Relaxed structures: SnSi2CGe2

In SnSi2CGe2, every Sn atom was replaced by Ta or Pb. Each began in the structure of SnSi2CGe2, and the atoms and the lattice relaxed within its symmetry.

SnSi2CGe2 (P3m1), unstable to distortion according to a learned potential, relaxed in PBE:
{"group": "P3m1", "cell": {"a": 3.784, "c": 9.725}, "sites": [["C", "1b", "1/3", "2/3", 0.9356], ["Ge", "1a", 0, 0, 0.232], ["Ge", "1c", "2/3", "1/3", 0.5692], ["Si", "1a", 0, 0, 0.9829], ["Si", "1c", "2/3", "1/3", 0.3229], ["Sn", "1b", "1/3", "2/3", 0.7074]]}

TaSi2CGe2 (P3m1), unstable to distortion according to a learned potential, relaxed in PBE:
{"group": "P3m1", "cell": {"a": 3.152, "c": 11.884}, "sites": [["C", "1b", "1/3", "2/3", 0.9348], ["Ge", "1a", 0, 0, 0.2243], ["Ge", "1c", "2/3", "1/3", 0.5666], ["Si", "1a", 0, 0, 0.9176], ["Si", "1c", "2/3", "1/3", 0.366], ["Ta", "1b", "1/3", "2/3", 0.7408]]}

PbSi2CGe2 (P3m1), unstable to distortion according to a learned potential, relaxed in PBE:
{"group": "P3m1", "cell": {"a": 3.226, "c": 12.755}, "sites": [["C", "1b", "1/3", "2/3", 0.9652], ["Ge", "1a", 0, 0, 0.1958], ["Ge", "1c", "2/3", "1/3", 0.512], ["Pb", "1b", "1/3", "2/3", 0.7622], ["Si", "1a", 0, 0, 0.9954], ["Si", "1c", "2/3", "1/3", 0.3194]]}
